Relaxed structures: Ta2W2Mo3P7

One point defect at a time was put into Ta2W2Mo3P7: Mo-on-P antisite (site 4 of 7); W-on-Mo antisite (site 2 of 3); Ta interstitial. The perfect cell has 56 atoms. Its lattice was held, and the atoms relaxed.

Ta2W2Mo3P7 (P3m1), relaxed in r2SCAN:
{"group": "P3m1", "cell": {"a": 3.255, "c": 22.579}, "sites": [["Mo", "1a", 0, 0, 0.7145], ["Mo", "1a", 0, 0, 0.855], ["Mo", "1a", 0, 0, 0.9952], ["P", "1b", "1/3", "2/3", 0.0656], ["P", "1b", "1/3", "2/3", 0.2142], ["P", "1b", "1/3", "2/3", 0.3628], ["P", "1b", "1/3", "2/3", 0.5034], ["P", "1b", "1/3", "2/3", 0.6441], ["P", "1b", "1/3", "2/3", 0.7848], ["P", "1b", "1/3", "2/3", 0.9253], ["Ta", "1a", 0, 0, 0.1398], ["Ta", "1a", 0, 0, 0.2884], ["W", "1a", 0, 0, 0.4332], ["W", "1a", 0, 0, 0.5737]]}

Ta2W2Mo3P7 (P3m1), relaxed in r2SCAN+SOC:
{"group": "P3m1", "cell": {"a": 3.255, "c": 22.579}, "sites": [["Mo", "1a", 0, 0, 0.7145], ["Mo", "1a", 0, 0, 0.855], ["Mo", "1a", 0, 0, 0.9952], ["P", "1b", "1/3", "2/3", 0.0657], ["P", "1b", "1/3", "2/3", 0.2142], ["P", "1b", "1/3", "2/3", 0.3628], ["P", "1b", "1/3", "2/3", 0.5033], ["P", "1b", "1/3", "2/3", 0.6441], ["P", "1b", "1/3", "2/3", 0.7848], ["P", "1b", "1/3", "2/3", 0.9253], ["Ta", "1a", 0, 0, 0.1399], ["Ta", "1a", 0, 0, 0.2884], ["W", "1a", 0, 0, 0.4331], ["W", "1a", 0, 0, 0.5737]]}

A neutral Mo-on-P antisite (site 4 of 7) in Ta2W2Mo3P7 (P3m1), 56-atom cell, relaxed in r2SCAN:
{"group": "P3m1", "cell": {"a": 6.511, "c": 22.579}, "sites": [["Mo", "1a", 0, 0, 0.4879], ["Mo", "1b", "1/3", "2/3", 0.7153], ["Mo", "1b", "1/3", "2/3", 0.8556], ["Mo", "1b", "1/3", "2/3", 0.9955], ["Mo", "3d", 0.3328, 0.1664, 0.9954], ["Mo", "3d", 0.3338, 0.1669, 0.7157], ["Mo", "3d", 0.3341, 0.167, 0.8556], ["P", "1a", 0, 0, 0.0653], ["P", "1a", 0, 0, 0.214], ["P", "1a", 0, 0, 0.3692], ["P", "1a", 0, 0, 0.6462], ["P", "1a", 0, 0, 0.7859], ["P", "1a", 0, 0, 0.9253], ["P", "3d", 0.0001, 0.5001, 0.7854], ["P", "3d", 0.0007, 0.5004, 0.5061], ["P", "3d", 0.0085, 0.5043, 0.3591], ["P", "3d", 0.5001, 0.0001, 0.9256], ["P", "3d", 0.5004, 0.0007, 0.0653], ["P", "3d", 0.501, 0.0019, 0.6455], ["P", "3d", 0.5013, 0.0026, 0.2136], ["Ta", "1b", "1/3", "2/3", 0.1396], ["Ta", "1b", "1/3", "2/3", 0.2861], ["Ta", "3d", 0.3309, 0.1655, 0.2886], ["Ta", "3d", 0.3332, 0.1666, 0.1395], ["W", "1b", "1/3", "2/3", 0.4339], ["W", "1b", "1/3", "2/3", 0.5752], ["W", "3d", 0.3293, 0.1646, 0.5752], ["W", "3d", 0.3775, 0.1887, 0.431]]}

A neutral Mo-on-P antisite (site 4 of 7) in Ta2W2Mo3P7 (P3m1), 56-atom cell, relaxed in PBEsol:
{"group": "P3m1", "cell": {"a": 6.453, "c": 22.563}, "sites": [["Mo", "1a", 0, 0, 0.4888], ["Mo", "1b", "1/3", "2/3", 0.7155], ["Mo", "1b", "1/3", "2/3", 0.8556], ["Mo", "1b", "1/3", "2/3", 0.9952], ["Mo", "3d", 0.3328, 0.1664, 0.9951], ["Mo", "3d", 0.334, 0.167, 0.8557], ["Mo", "3d", 0.334, 0.167, 0.7161], ["P", "1a", 0, 0, 0.0649], ["P", "1a", 0, 0, 0.2136], ["P", "1a", 0, 0, 0.3689], ["P", "1a", 0, 0, 0.647], ["P", "1a", 0, 0, 0.7861], ["P", "1a", 0, 0, 0.9252], ["P", "3d", 0.0002, 0.5001, 0.7857], ["P", "3d", 0.0003, 0.5001, 0.5062], ["P", "3d", 0.0087, 0.5043, 0.3589], ["P", "3d", 0.5001, 0.0001, 0.9254], ["P", "3d", 0.5003, 0.0006, 0.065], ["P", "3d", 0.5011, 0.0021, 0.646], ["P", "3d", 0.5015, 0.003, 0.2133], ["Ta", "1b", "1/3", "2/3", 0.1394], ["Ta", "1b", "1/3", "2/3", 0.2858], ["Ta", "3d", 0.3303, 0.1652, 0.2884], ["Ta", "3d", 0.3332, 0.1666, 0.1392], ["W", "1b", "1/3", "2/3", 0.4339], ["W", "1b", "1/3", "2/3", 0.5755], ["W", "3d", 0.3284, 0.1642, 0.5757], ["W", "3d", 0.3761, 0.1881, 0.4309]]}

A neutral W-on-Mo antisite (site 2 of 3) in Ta2W2Mo3P7 (P3m1), 56-atom cell, relaxed in r2SCAN:
{"group": "P3m1", "cell": {"a": 6.511, "c": 22.579}, "sites": [["Mo", "1b", "1/3", "2/3", 0.7143], ["Mo", "1b", "1/3", "2/3", 0.9954], ["Mo", "3d", 0.3329, 0.1665, 0.8551], ["Mo", "3d", 0.3331, 0.1666, 0.7145], ["Mo", "3d", 0.3332, 0.1666, 0.9952], ["P", "1a", 0, 0, 0.0657], ["P", "1a", 0, 0, 0.2142], ["P", "1a", 0, 0, 0.3628], ["P", "1a", 0, 0, 0.5034], ["P", "1a", 0, 0, 0.6441], ["P", "1a", 0, 0, 0.7846], ["P", "1a", 0, 0, 0.9255], ["P", "3d", 0, 0.5, 0.2142], ["P", "3d", 0, 0.5, 0.3628], ["P", "3d", 0.0001, 0.5, 0.6441], ["P", "3d", 0.0001, 0.5, 0.0657], ["P", "3d", 0.5, 0, 0.5033], ["P", "3d", 0.5001, 0.0002, 0.9252], ["P", "3d", 0.5001, 0.0002, 0.7849], ["Ta", "1b", "1/3", "2/3", 0.1398], ["Ta", "1b", "1/3", "2/3", 0.2884], ["Ta", "3d", 0.3333, 0.1666, 0.1398], ["Ta", "3d", 0.3333, 0.1667, 0.2884], ["W", "1b", "1/3", "2/3", 0.4331], ["W", "1b", "1/3", "2/3", 0.5737], ["W", "1b", "1/3", "2/3", 0.855], ["W", "3d", 0.3333, 0.1666, 0.5737], ["W", "3d", 0.3333, 0.1666, 0.4332]]}

A neutral W-on-Mo antisite (site 2 of 3) in Ta2W2Mo3P7 (P3m1), 56-atom cell, relaxed in PBEsol:
{"group": "P3m1", "cell": {"a": 6.453, "c": 22.563}, "sites": [["Mo", "1b", "1/3", "2/3", 0.7145], ["Mo", "1b", "1/3", "2/3", 0.9951], ["Mo", "3d", 0.333, 0.1665, 0.855], ["Mo", "3d", 0.333, 0.1665, 0.7147], ["Mo", "3d", 0.3331, 0.1665, 0.995], ["P", "1a", 0, 0, 0.0653], ["P", "1a", 0, 0, 0.214], ["P", "1a", 0, 0, 0.3626], ["P", "1a", 0, 0, 0.5036], ["P", "1a", 0, 0, 0.6446], ["P", "1a", 0, 0, 0.7847], ["P", "1a", 0, 0, 0.9253], ["P", "3d", 0, 0.5, 0.214], ["P", "3d", 0, 0.5, 0.3626], ["P", "3d", 0, 0.5, 0.6446], ["P", "3d", 0.0001, 0.5, 0.0653], ["P", "3d", 0.5, 0, 0.5036], ["P", "3d", 0.5003, 0.0005, 0.9251], ["P", "3d", 0.5003, 0.0005, 0.7849], ["Ta", "1b", "1/3", "2/3", 0.1396], ["Ta", "1b", "1/3", "2/3", 0.2883], ["Ta", "3d", 0.3333, 0.1666, 0.1396], ["Ta", "3d", 0.3333, 0.1667, 0.2883], ["W", "1b", "1/3", "2/3", 0.4333], ["W", "1b", "1/3", "2/3", 0.574], ["W", "1b", "1/3", "2/3", 0.855], ["W", "3d", 0.3333, 0.1666, 0.5741], ["W", "3d", 0.3333, 0.1666, 0.4333]]}

A neutral Ta interstitial in Ta2W2Mo3P7 (P3m1), 56-atom cell, relaxed in r2SCAN:
57
Lattice="3.2554 -5.6385 0 -6.5108 0 0 0 0 -22.5793" pbc="T T T"
Mo -1.573 -2.822 -22.366
Mo 1.635 -2.839 -22.366
Mo -3.255 -0.051 -22.386
Mo 0.005 -0.035 -22.385
P -3.236 -3.779 -20.823
P 0.028 -3.799 -20.814
P -4.878 -0.972 -20.817
P -1.614 -0.953 -20.811
Mo -4.864 -2.848 -19.255
Mo -1.609 -2.845 -19.263
Mo -6.494 -0.022 -19.262
Mo -3.244 -0.032 -19.261
P -3.237 -3.785 -17.696
P 0.017 -3.788 -17.699
P -4.872 -0.968 -17.696
P -1.609 -0.967 -17.7
Mo -1.613 -2.846 -16.136
Mo 1.642 -2.845 -16.135
Mo -3.238 -0.029 -16.136
Mo 0.017 -0.029 -16.136
P -3.238 -3.785 -14.575
P 0.017 -3.788 -14.572
P -4.873 -0.969 -14.574
P -1.61 -0.968 -14.572
W -4.864 -2.85 -13.008
W -1.611 -2.846 -13.003
W -6.496 -0.022 -13.003
W -3.245 -0.033 -13.005
P -3.235 -3.78 -11.433
P 0.026 -3.801 -11.445
P -4.88 -0.972 -11.444
P -1.615 -0.954 -11.449
W -1.57 -2.819 -9.888
W 1.631 -2.839 -9.881
W -3.258 -0.056 -9.866
W 0.003 -0.039 -9.866
P -3.158 -3.755 -8.381
P -0.024 -3.841 -8.312
P -1.635 -0.982 -8.278
P -4.897 -0.946 -8.284
Ta -4.817 -2.932 -6.847
Ta 3.169 -5.517 -6.671
Ta -3.269 -0.073 -6.561
Ta -1.565 -2.858 -6.497
P -1.72 -4.892 -4.828
P 0.291 -3.861 -4.83
P -3.464 -3.319 -4.831
Ta -5.623 -1.532 -4.835
P -1.617 -0.929 -4.834
Ta -1.564 -2.854 -3.165
Ta -3.267 -0.073 -3.102
Ta 3.167 -5.521 -2.994
Ta -4.818 -2.925 -2.816
P -0.026 -3.84 -1.358
P -1.633 -0.984 -1.391
P -4.895 -0.942 -1.38
P -3.156 -3.756 -1.288

A neutral Ta interstitial in Ta2W2Mo3P7 (P3m1), 56-atom cell, relaxed in PBEsol:
57
Lattice="3.2265 -5.5885 0 -6.453 0 0 0 0 -22.5629" pbc="T T T"
Mo -3.229 -0.054 -22.361
Mo 0.001 -0.032 -22.362
Mo -1.557 -2.797 -22.34
Mo 1.618 -2.817 -22.346
P 0.028 -3.768 -20.793
P -3.208 -3.744 -20.804
P -4.839 -0.965 -20.798
P -1.601 -0.945 -20.79
Mo -4.821 -2.824 -19.24
Mo -1.595 -2.821 -19.247
Mo -6.438 -0.021 -19.246
Mo -3.218 -0.034 -19.245
P -3.209 -3.751 -17.685
P 0.017 -3.756 -17.688
P -4.83 -0.961 -17.685
P -1.596 -0.959 -17.69
Mo -1.599 -2.822 -16.129
Mo 1.626 -2.821 -16.129
Mo -3.21 -0.029 -16.129
Mo 0.015 -0.029 -16.129
P -3.21 -3.751 -14.574
P 0.016 -3.756 -14.571
P -4.832 -0.962 -14.574
P -1.597 -0.959 -14.571
W -1.597 -2.822 -13
W 1.631 -2.825 -13.006
W -6.439 -0.02 -13.002
W -3.22 -0.035 -13.003
P 0.026 -3.771 -11.443
P -3.208 -3.745 -11.429
P -4.841 -0.965 -11.44
P -1.603 -0.944 -11.448
W -1.553 -2.793 -9.888
W 1.614 -2.817 -9.874
W -3.231 -0.059 -9.864
W -0.002 -0.036 -9.863
P -3.123 -3.72 -8.371
P -0.029 -3.812 -8.305
P -1.623 -0.977 -8.27
P -4.859 -0.936 -8.28
Ta 1.674 -2.902 -6.845
Ta 3.143 -5.471 -6.665
Ta -3.245 -0.08 -6.552
Ta -1.541 -2.834 -6.488
P -1.702 -4.828 -4.822
P 0.335 -3.848 -4.822
P -3.441 -3.243 -4.824
Ta -5.565 -1.516 -4.828
P -1.598 -0.919 -4.827
Ta -1.54 -2.831 -3.162
Ta -3.243 -0.081 -3.097
Ta 3.141 -5.474 -2.987
Ta -4.779 -2.896 -2.804
P -1.621 -0.978 -1.382
P -4.857 -0.931 -1.368
P -0.031 -3.811 -1.348
P -3.121 -3.72 -1.282

A neutral Ta interstitial in Ta2W2Mo3P7 (P3m1), 56-atom cell, relaxed in r2SCAN+SOC:
57
Lattice="3.2548 -5.6375 0 -6.5096 0 0 0 0 -22.5787" pbc="T T T"
Mo -1.572 -2.822 -22.368
Mo 1.634 -2.838 -22.367
Mo -3.254 -0.051 -22.388
Mo 0.005 -0.035 -22.386
P -3.236 -3.778 -20.823
P 0.028 -3.798 -20.814
P -4.877 -0.971 -20.817
P -1.613 -0.954 -20.811
Mo -4.863 -2.848 -19.254
Mo -1.608 -2.845 -19.263
Mo -6.493 -0.022 -19.261
Mo -3.244 -0.032 -19.26
P -3.237 -3.783 -17.695
P 0.017 -3.788 -17.698
P -4.871 -0.968 -17.695
P -1.61 -0.967 -17.699
Mo -1.612 -2.845 -16.134
Mo 1.642 -2.844 -16.133
Mo -3.238 -0.028 -16.134
Mo 0.016 -0.028 -16.134
P -3.237 -3.783 -14.572
P 0.017 -3.788 -14.569
P -4.872 -0.969 -14.572
P -1.61 -0.967 -14.57
W -4.863 -2.849 -13.005
W -1.61 -2.846 -13
W -6.495 -0.021 -13.001
W -3.245 -0.033 -13.002
P -3.235 -3.779 -11.431
P 0.025 -3.801 -11.443
P -4.879 -0.971 -11.443
P -1.615 -0.954 -11.447
W -1.568 -2.818 -9.886
W 1.63 -2.837 -9.88
W -3.257 -0.056 -9.864
W 0.003 -0.039 -9.864
P -3.155 -3.754 -8.382
P -0.025 -3.84 -8.31
P -1.634 -0.983 -8.276
P -4.897 -0.945 -8.282
Ta -4.814 -2.933 -6.851
Ta 3.166 -5.511 -6.672
Ta -3.269 -0.073 -6.561
Ta -1.564 -2.857 -6.499
P -1.719 -4.895 -4.829
P 0.293 -3.86 -4.831
P -3.467 -3.326 -4.832
Ta -5.622 -1.532 -4.837
P -1.615 -0.93 -4.836
Ta -1.563 -2.854 -3.167
Ta -3.266 -0.073 -3.105
Ta 3.164 -5.517 -2.996
Ta -4.816 -2.925 -2.816
P -0.027 -3.839 -1.362
P -1.633 -0.984 -1.395
P -4.894 -0.941 -1.383
P -3.154 -3.755 -1.289
